Crystal record: Y2AlBN4 (Pm)

This crystal was modelled from In2AlBN4 (Pm; itself made from AlN by substitution) by replacing In by Ga, then replacing Ga by Y.

PBEsol: plane-wave DFT (VASP), gave the structure
G0W0@PBE: many-body GW (VASP), at the PBEsol geometry
PET-OMat-S: machine-learned potential, relaxed for itself

Computing times, on virtual CPUs of a shared server
Method | k-points | One run
PBEsol (VASP) | 6×9×5 | not given
MS2 (VASP) | 6×9×5 | not given
HSE06@PBE (GPAW) | 4×5×3 | 2.7 min on 2 CPUs
G0W0@PBE (VASP) | 3×4×2 | not given
PET-OMat-S | n/a | under 1 s on 1 CPU
One run is the wall time to compute the 8-atom cell from scratch, at fixed geometry with those k-points, plus any analysis of its bands, orbitals and charges, which differs between methods.

The cell's proportions changed by 57% as it relaxed. A machine-learned potential finds that this structure, once disturbed, distorts and gains at least 236 meV per atom. The G0W0@PBE k-mesh misses a band edge, which was reached by a step of 0.23 eV along the PBEsol bands.

data_Y2AlBN4
_symmetry_space_group_name_H-M 'Pm'
_symmetry_Int_Tables_number 6
_cell_length_a 3.412
_cell_length_b 3.713
_cell_length_c 7.05
_cell_angle_alpha 90
_cell_angle_beta 95.73
_cell_angle_gamma 90
loop_
_atom_site_label
_atom_site_fract_x
_atom_site_fract_y
_atom_site_fract_z
B1 0.4054 0.5 0.7377
N1 0.4271 0.5 0.9515
N2 0.9663 0 0.2695
N3 0.1197 0.5 0.5659
N4 0.5679 0 0.6785
Al1 0.0451 0 0.5436
Y1 0.9467 0 0.9536
Y2 0.5217 0.5 0.2997

Method | Band gap (eV) | Formation energy (eV/atom) | Volume per atom (Å³) | Harmonic-mean electron mass (m_e)
PBEsol | 0.33 | −1.258 | 11.11 | 0.533
G0W0@PBE | 1.03 | n/a | n/a | n/a
PET-OMat-S | n/a | −1.163 | 11.57 | n/a

In PBEsol the gap is indirect; the valence edge is mainly N p; the conduction edge is mainly Y d. The hybrid HSE06@PBE in the program GPAW disagrees on the band gap, giving 1.33 eV.

At 0 K, PBEsol finds it unstable, with imaginary vibration at the zone centre (down to 617i cm⁻¹).